Relaxed structures: Mg3Cd3Se4Te2

In Mg3Cd3Se4Te2, every Cd atom was replaced by Zn or Hg. Each began in the structure of Mg3Cd3Se4Te2, and the atoms and the lattice relaxed within its symmetry.

Mg3Cd3Se4Te2 (P3m1), relaxed in LDA (GPAW):
{"group": "P3m1", "cell": {"a": 4.304, "c": 21.014}, "sites": [["Cd", "1a", 0, 0, 0.9871], ["Cd", "1b", "1/3", "2/3", 0.1702], ["Cd", "1b", "1/3", "2/3", 0.6699], ["Mg", "1a", 0, 0, 0.5122], ["Mg", "1c", "2/3", "1/3", 0.3307], ["Mg", "1c", "2/3", "1/3", 0.8304], ["Se", "1a", 0, 0, 0.8637], ["Se", "1b", "1/3", "2/3", 0.546], ["Se", "1c", "2/3", "1/3", 0.2098], ["Se", "1c", "2/3", "1/3", 0.7094], ["Te", "1a", 0, 0, 0.3812], ["Te", "1b", "1/3", "2/3", 0.0392]]}

Mg3Cd3Se4Te2 (P3m1), relaxed in r2SCANh (VASP):
{"group": "P3m1", "cell": {"a": 4.37, "c": 21.444}, "sites": [["Cd", "1a", 0, 0, 0.9863], ["Cd", "1b", "1/3", "2/3", 0.1714], ["Cd", "1b", "1/3", "2/3", 0.6691], ["Mg", "1a", 0, 0, 0.5112], ["Mg", "1c", "2/3", "1/3", 0.3317], ["Mg", "1c", "2/3", "1/3", 0.8296], ["Se", "1a", 0, 0, 0.8628], ["Se", "1b", "1/3", "2/3", 0.5451], ["Se", "1c", "2/3", "1/3", 0.2121], ["Se", "1c", "2/3", "1/3", 0.7099], ["Te", "1a", 0, 0, 0.3811], ["Te", "1b", "1/3", "2/3", 0.0398]]}

Mg3Cd3Se4Te2 (P3m1), relaxed in HSE06 (VASP):
{"group": "P3m1", "cell": {"a": 4.383, "c": 21.49}, "sites": [["Cd", "1a", 0, 0, 0.9865], ["Cd", "1b", "1/3", "2/3", 0.1716], ["Cd", "1b", "1/3", "2/3", 0.6689], ["Mg", "1a", 0, 0, 0.5111], ["Mg", "1c", "2/3", "1/3", 0.3319], ["Mg", "1c", "2/3", "1/3", 0.8293], ["Se", "1a", 0, 0, 0.863], ["Se", "1b", "1/3", "2/3", 0.5449], ["Se", "1c", "2/3", "1/3", 0.2122], ["Se", "1c", "2/3", "1/3", 0.7096], ["Te", "1a", 0, 0, 0.3811], ["Te", "1b", "1/3", "2/3", 0.0398]]}

Mg3Cd3Se4Te2 (P3m1), relaxed in AM05 (SIESTA):
{"group": "P3m1", "cell": {"a": 4.378, "c": 21.401}, "sites": [["Cd", "1a", 0, 0, 0.9875], ["Cd", "1b", "1/3", "2/3", 0.1709], ["Cd", "1b", "1/3", "2/3", 0.67], ["Mg", "1a", 0, 0, 0.5116], ["Mg", "1c", "2/3", "1/3", 0.3304], ["Mg", "1c", "2/3", "1/3", 0.8299], ["Se", "1a", 0, 0, 0.8644], ["Se", "1b", "1/3", "2/3", 0.5464], ["Se", "1c", "2/3", "1/3", 0.2096], ["Se", "1c", "2/3", "1/3", 0.709], ["Te", "1a", 0, 0, 0.3807], ["Te", "1b", "1/3", "2/3", 0.0395]]}

Mg3Zn3Se4Te2 (P3m1), relaxed in PBEsol (VASP):
{"group": "P3m1", "cell": {"a": 4.194, "c": 20.685}, "sites": [["Mg", "1a", 0, 0, 0.5147], ["Mg", "1c", "2/3", "1/3", 0.3226], ["Mg", "1c", "2/3", "1/3", 0.8328], ["Se", "1a", 0, 0, 0.8733], ["Se", "1b", "1/3", "2/3", 0.5552], ["Se", "1c", "2/3", "1/3", 0.1981], ["Se", "1c", "2/3", "1/3", 0.7083], ["Te", "1a", 0, 0, 0.3806], ["Te", "1b", "1/3", "2/3", 0.0366], ["Zn", "1a", 0, 0, 0.9913], ["Zn", "1b", "1/3", "2/3", 0.1634], ["Zn", "1b", "1/3", "2/3", 0.6733]]}

Mg3Zn3Se4Te2 (P3m1), relaxed in r2SCANh (VASP):
{"group": "P3m1", "cell": {"a": 4.202, "c": 20.742}, "sites": [["Mg", "1a", 0, 0, 0.5143], ["Mg", "1c", "2/3", "1/3", 0.3232], ["Mg", "1c", "2/3", "1/3", 0.8327], ["Se", "1a", 0, 0, 0.873], ["Se", "1b", "1/3", "2/3", 0.5543], ["Se", "1c", "2/3", "1/3", 0.1993], ["Se", "1c", "2/3", "1/3", 0.7085], ["Te", "1a", 0, 0, 0.3803], ["Te", "1b", "1/3", "2/3", 0.0368], ["Zn", "1a", 0, 0, 0.9914], ["Zn", "1b", "1/3", "2/3", 0.1637], ["Zn", "1b", "1/3", "2/3", 0.6726]]}

Mg3Zn3Se4Te2 (P3m1), relaxed in HSE06 (VASP):
{"group": "P3m1", "cell": {"a": 4.222, "c": 20.808}, "sites": [["Mg", "1a", 0, 0, 0.5143], ["Mg", "1c", "2/3", "1/3", 0.3239], ["Mg", "1c", "2/3", "1/3", 0.8324], ["Se", "1a", 0, 0, 0.8721], ["Se", "1b", "1/3", "2/3", 0.554], ["Se", "1c", "2/3", "1/3", 0.2], ["Se", "1c", "2/3", "1/3", 0.7085], ["Te", "1a", 0, 0, 0.3804], ["Te", "1b", "1/3", "2/3", 0.0368], ["Zn", "1a", 0, 0, 0.9906], ["Zn", "1b", "1/3", "2/3", 0.1643], ["Zn", "1b", "1/3", "2/3", 0.6727]]}

Mg3Zn3Se4Te2 (P3m1), relaxed in AM05 (SIESTA):
{"group": "P3m1", "cell": {"a": 4.221, "c": 20.676}, "sites": [["Mg", "1a", 0, 0, 0.5149], ["Mg", "1c", "2/3", "1/3", 0.322], ["Mg", "1c", "2/3", "1/3", 0.8328], ["Se", "1a", 0, 0, 0.8733], ["Se", "1b", "1/3", "2/3", 0.5558], ["Se", "1c", "2/3", "1/3", 0.1968], ["Se", "1c", "2/3", "1/3", 0.7075], ["Te", "1a", 0, 0, 0.3798], ["Te", "1b", "1/3", "2/3", 0.0368], ["Zn", "1a", 0, 0, 0.9915], ["Zn", "1b", "1/3", "2/3", 0.1645], ["Zn", "1b", "1/3", "2/3", 0.6744]]}

Mg3Hg3Se4Te2 (P3m1), relaxed in LDA (GPAW):
{"group": "P3m1", "cell": {"a": 4.338, "c": 21.039}, "sites": [["Hg", "1a", 0, 0, 0.9865], ["Hg", "1b", "1/3", "2/3", 0.1716], ["Hg", "1b", "1/3", "2/3", 0.6695], ["Mg", "1a", 0, 0, 0.5125], ["Mg", "1c", "2/3", "1/3", 0.3323], ["Mg", "1c", "2/3", "1/3", 0.8304], ["Se", "1a", 0, 0, 0.8618], ["Se", "1b", "1/3", "2/3", 0.544], ["Se", "1c", "2/3", "1/3", 0.2111], ["Se", "1c", "2/3", "1/3", 0.7097], ["Te", "1a", 0, 0, 0.3812], ["Te", "1b", "1/3", "2/3", 0.0394]]}

Mg3Hg3Se4Te2 (P3m1), relaxed in r2SCANh (VASP):
{"group": "P3m1", "cell": {"a": 4.391, "c": 21.384}, "sites": [["Hg", "1a", 0, 0, 0.9871], ["Hg", "1b", "1/3", "2/3", 0.1695], ["Hg", "1b", "1/3", "2/3", 0.6689], ["Mg", "1a", 0, 0, 0.5116], ["Mg", "1c", "2/3", "1/3", 0.3325], ["Mg", "1c", "2/3", "1/3", 0.8312], ["Se", "1a", 0, 0, 0.862], ["Se", "1b", "1/3", "2/3", 0.5439], ["Se", "1c", "2/3", "1/3", 0.2128], ["Se", "1c", "2/3", "1/3", 0.7105], ["Te", "1a", 0, 0, 0.3813], ["Te", "1b", "1/3", "2/3", 0.0388]]}

Mg3Hg3Se4Te2 (P3m1), relaxed in HSE06 (VASP):
{"group": "P3m1", "cell": {"a": 4.402, "c": 21.422}, "sites": [["Hg", "1a", 0, 0, 0.9874], ["Hg", "1b", "1/3", "2/3", 0.1696], ["Hg", "1b", "1/3", "2/3", 0.6689], ["Mg", "1a", 0, 0, 0.5114], ["Mg", "1c", "2/3", "1/3", 0.3324], ["Mg", "1c", "2/3", "1/3", 0.8311], ["Se", "1a", 0, 0, 0.8624], ["Se", "1b", "1/3", "2/3", 0.5441], ["Se", "1c", "2/3", "1/3", 0.2125], ["Se", "1c", "2/3", "1/3", 0.7103], ["Te", "1a", 0, 0, 0.3812], ["Te", "1b", "1/3", "2/3", 0.0387]]}

Mg3Hg3Se4Te2 (P3m1), relaxed in AM05 (SIESTA):
{"group": "P3m1", "cell": {"a": 4.407, "c": 21.14}, "sites": [["Hg", "1a", 0, 0, 0.988], ["Hg", "1b", "1/3", "2/3", 0.1726], ["Hg", "1b", "1/3", "2/3", 0.672], ["Mg", "1a", 0, 0, 0.5127], ["Mg", "1c", "2/3", "1/3", 0.3304], ["Mg", "1c", "2/3", "1/3", 0.8306], ["Se", "1a", 0, 0, 0.8627], ["Se", "1b", "1/3", "2/3", 0.5454], ["Se", "1c", "2/3", "1/3", 0.2081], ["Se", "1c", "2/3", "1/3", 0.7088], ["Te", "1a", 0, 0, 0.3797], ["Te", "1b", "1/3", "2/3", 0.039]]}

Mg3Zn3Se4Te2 (P3m1), held on the lattice of Mg3Cd3Se4Te2, relaxed in PBEsol (VASP):
{"group": "P3m1", "cell": {"a": 4.362, "c": 21.315}, "sites": [["Mg", "1a", 0, 0, 0.5149], ["Mg", "1c", "2/3", "1/3", 0.3235], ["Mg", "1c", "2/3", "1/3", 0.8336], ["Se", "1a", 0, 0, 0.8741], ["Se", "1b", "1/3", "2/3", 0.5551], ["Se", "1c", "2/3", "1/3", 0.1984], ["Se", "1c", "2/3", "1/3", 0.7084], ["Te", "1a", 0, 0, 0.3793], ["Te", "1b", "1/3", "2/3", 0.0358], ["Zn", "1a", 0, 0, 0.9918], ["Zn", "1b", "1/3", "2/3", 0.1626], ["Zn", "1b", "1/3", "2/3", 0.6724]]}

Mg3Zn3Se4Te2 (P3m1), held on the lattice of Mg3Cd3Se4Te2, relaxed in r2SCANh (VASP):
{"group": "P3m1", "cell": {"a": 4.37, "c": 21.446}, "sites": [["Mg", "1a", 0, 0, 0.5144], ["Mg", "1c", "2/3", "1/3", 0.3239], ["Mg", "1c", "2/3", "1/3", 0.8333], ["Se", "1a", 0, 0, 0.8738], ["Se", "1b", "1/3", "2/3", 0.5543], ["Se", "1c", "2/3", "1/3", 0.1995], ["Se", "1c", "2/3", "1/3", 0.7086], ["Te", "1a", 0, 0, 0.379], ["Te", "1b", "1/3", "2/3", 0.0363], ["Zn", "1a", 0, 0, 0.9921], ["Zn", "1b", "1/3", "2/3", 0.163], ["Zn", "1b", "1/3", "2/3", 0.6717]]}

Mg3Zn3Se4Te2 (P3m1), held on the lattice of Mg3Cd3Se4Te2, relaxed in HSE06 (VASP):
{"group": "P3m1", "cell": {"a": 4.383, "c": 21.492}, "sites": [["Mg", "1a", 0, 0, 0.5144], ["Mg", "1c", "2/3", "1/3", 0.3247], ["Mg", "1c", "2/3", "1/3", 0.8329], ["Se", "1a", 0, 0, 0.8729], ["Se", "1b", "1/3", "2/3", 0.554], ["Se", "1c", "2/3", "1/3", 0.2004], ["Se", "1c", "2/3", "1/3", 0.7087], ["Te", "1a", 0, 0, 0.3793], ["Te", "1b", "1/3", "2/3", 0.0362], ["Zn", "1a", 0, 0, 0.9911], ["Zn", "1b", "1/3", "2/3", 0.1636], ["Zn", "1b", "1/3", "2/3", 0.6718]]}

Mg3Zn3Se4Te2 (P3m1), held on the lattice of Mg3Cd3Se4Te2, relaxed in AM05 (SIESTA):
{"group": "P3m1", "cell": {"a": 4.378, "c": 21.401}, "sites": [["Mg", "1a", 0, 0, 0.5151], ["Mg", "1c", "2/3", "1/3", 0.3225], ["Mg", "1c", "2/3", "1/3", 0.8336], ["Se", "1a", 0, 0, 0.8745], ["Se", "1b", "1/3", "2/3", 0.5562], ["Se", "1c", "2/3", "1/3", 0.1968], ["Se", "1c", "2/3", "1/3", 0.7081], ["Te", "1a", 0, 0, 0.3786], ["Te", "1b", "1/3", "2/3", 0.0359], ["Zn", "1a", 0, 0, 0.9919], ["Zn", "1b", "1/3", "2/3", 0.163], ["Zn", "1b", "1/3", "2/3", 0.6737]]}
